Relaxed structures: Cd4SSe2Te

Biaxial strain was applied to Cd4SSe2Te in the (0001) plane. Positive strain is tensile. Indices refer to the conventional cell of the ordered crystal (P3m1). The atoms and the rest of the lattice relaxed, so that the only stress is the imposed one.

Cd4SSe2Te (P3m1), relaxed in r2SCAN (VASP):
{"group": "P3m1", "cell": {"a": 4.373, "c": 14.263}, "sites": [["Cd", "1b", "1/3", "2/3", 0.5143], ["Cd", "1b", "1/3", "2/3", 0.9888], ["Cd", "1c", "2/3", "1/3", 0.235], ["Cd", "1c", "2/3", "1/3", 0.7616], ["S", "1b", "1/3", "2/3", 0.8097], ["Se", "1c", "2/3", "1/3", 0.049], ["Se", "1c", "2/3", "1/3", 0.5745], ["Te", "1b", "1/3", "2/3", 0.3154]]}

Cd4SSe2Te (P3m1), -1% biaxial strain in the (0001) plane, relaxed in r2SCAN (VASP):
{"group": "P3m1", "cell": {"a": 4.329, "c": 14.392}, "sites": [["Cd", "1b", "1/3", "2/3", 0.513], ["Cd", "1b", "1/3", "2/3", 0.9879], ["Cd", "1c", "2/3", "1/3", 0.234], ["Cd", "1c", "2/3", "1/3", 0.7605], ["S", "1b", "1/3", "2/3", 0.8107], ["Se", "1c", "2/3", "1/3", 0.0502], ["Se", "1c", "2/3", "1/3", 0.5755], ["Te", "1b", "1/3", "2/3", 0.3164]]}

Cd4SSe2Te (P3m1), -1% biaxial strain in the (0001) plane, relaxed in PBE (GPAW):
{"group": "P3m1", "cell": {"a": 4.355, "c": 14.496}, "sites": [["Cd", "1b", "1/3", "2/3", 0.5126], ["Cd", "1b", "1/3", "2/3", 0.988], ["Cd", "1c", "2/3", "1/3", 0.2344], ["Cd", "1c", "2/3", "1/3", 0.7603], ["S", "1b", "1/3", "2/3", 0.8111], ["Se", "1c", "2/3", "1/3", 0.0507], ["Se", "1c", "2/3", "1/3", 0.5751], ["Te", "1b", "1/3", "2/3", 0.3161]]}

Cd4SSe2Te (P3m1), -0.5% biaxial strain in the (0001) plane, relaxed in r2SCAN (VASP):
{"group": "P3m1", "cell": {"a": 4.35, "c": 14.328}, "sites": [["Cd", "1b", "1/3", "2/3", 0.5136], ["Cd", "1b", "1/3", "2/3", 0.9884], ["Cd", "1c", "2/3", "1/3", 0.2345], ["Cd", "1c", "2/3", "1/3", 0.7611], ["S", "1b", "1/3", "2/3", 0.8102], ["Se", "1c", "2/3", "1/3", 0.0496], ["Se", "1c", "2/3", "1/3", 0.575], ["Te", "1b", "1/3", "2/3", 0.3159]]}

Cd4SSe2Te (P3m1), -0.5% biaxial strain in the (0001) plane, relaxed in PBE (GPAW):
{"group": "P3m1", "cell": {"a": 4.377, "c": 14.433}, "sites": [["Cd", "1b", "1/3", "2/3", 0.513], ["Cd", "1b", "1/3", "2/3", 0.9885], ["Cd", "1c", "2/3", "1/3", 0.2349], ["Cd", "1c", "2/3", "1/3", 0.7608], ["S", "1b", "1/3", "2/3", 0.8106], ["Se", "1c", "2/3", "1/3", 0.0502], ["Se", "1c", "2/3", "1/3", 0.5747], ["Te", "1b", "1/3", "2/3", 0.3156]]}

Cd4SSe2Te (P3m1), +0.5% biaxial strain in the (0001) plane, relaxed in r2SCAN (VASP):
{"group": "P3m1", "cell": {"a": 4.394, "c": 14.2}, "sites": [["Cd", "1b", "1/3", "2/3", 0.5149], ["Cd", "1b", "1/3", "2/3", 0.9892], ["Cd", "1c", "2/3", "1/3", 0.2354], ["Cd", "1c", "2/3", "1/3", 0.7621], ["S", "1b", "1/3", "2/3", 0.8093], ["Se", "1c", "2/3", "1/3", 0.0484], ["Se", "1c", "2/3", "1/3", 0.5741], ["Te", "1b", "1/3", "2/3", 0.3149]]}

Cd4SSe2Te (P3m1), +0.5% biaxial strain in the (0001) plane, relaxed in PBE (GPAW):
{"group": "P3m1", "cell": {"a": 4.421, "c": 14.313}, "sites": [["Cd", "1b", "1/3", "2/3", 0.514], ["Cd", "1b", "1/3", "2/3", 0.9893], ["Cd", "1c", "2/3", "1/3", 0.236], ["Cd", "1c", "2/3", "1/3", 0.7616], ["S", "1b", "1/3", "2/3", 0.8098], ["Se", "1c", "2/3", "1/3", 0.0492], ["Se", "1c", "2/3", "1/3", 0.5738], ["Te", "1b", "1/3", "2/3", 0.3146]]}

Cd4SSe2Te (P3m1), +1% biaxial strain in the (0001) plane, relaxed in r2SCAN (VASP):
{"group": "P3m1", "cell": {"a": 4.416, "c": 14.136}, "sites": [["Cd", "1b", "1/3", "2/3", 0.5155], ["Cd", "1b", "1/3", "2/3", 0.9896], ["Cd", "1c", "2/3", "1/3", 0.2359], ["Cd", "1c", "2/3", "1/3", 0.7626], ["S", "1b", "1/3", "2/3", 0.8088], ["Se", "1c", "2/3", "1/3", 0.0478], ["Se", "1c", "2/3", "1/3", 0.5737], ["Te", "1b", "1/3", "2/3", 0.3144]]}

Cd4SSe2Te (P3m1), +1% biaxial strain in the (0001) plane, relaxed in PBE (GPAW):
{"group": "P3m1", "cell": {"a": 4.443, "c": 14.255}, "sites": [["Cd", "1b", "1/3", "2/3", 0.5146], ["Cd", "1b", "1/3", "2/3", 0.9897], ["Cd", "1c", "2/3", "1/3", 0.2364], ["Cd", "1c", "2/3", "1/3", 0.762], ["S", "1b", "1/3", "2/3", 0.8094], ["Se", "1c", "2/3", "1/3", 0.0487], ["Se", "1c", "2/3", "1/3", 0.5734], ["Te", "1b", "1/3", "2/3", 0.3142]]}

Cd4SSe2Te (P3m1), +1% biaxial strain in the (0001) plane, other dimensions held, relaxed in r2SCAN (VASP):
{"group": "P3m1", "cell": {"a": 4.416, "c": 14.266}, "sites": [["Cd", "1b", "1/3", "2/3", 0.5148], ["Cd", "1b", "1/3", "2/3", 0.9892], ["Cd", "1c", "2/3", "1/3", 0.2356], ["Cd", "1c", "2/3", "1/3", 0.7619], ["S", "1b", "1/3", "2/3", 0.8095], ["Se", "1c", "2/3", "1/3", 0.0485], ["Se", "1c", "2/3", "1/3", 0.574], ["Te", "1b", "1/3", "2/3", 0.3147]]}

Cd4SSe2Te (P3m1), +1% biaxial strain in the (0001) plane, other dimensions held, relaxed in PBE (GPAW):
{"group": "P3m1", "cell": {"a": 4.443, "c": 14.373}, "sites": [["Cd", "1b", "1/3", "2/3", 0.514], ["Cd", "1b", "1/3", "2/3", 0.9894], ["Cd", "1c", "2/3", "1/3", 0.2361], ["Cd", "1c", "2/3", "1/3", 0.7615], ["S", "1b", "1/3", "2/3", 0.81], ["Se", "1c", "2/3", "1/3", 0.0493], ["Se", "1c", "2/3", "1/3", 0.5737], ["Te", "1b", "1/3", "2/3", 0.3144]]}
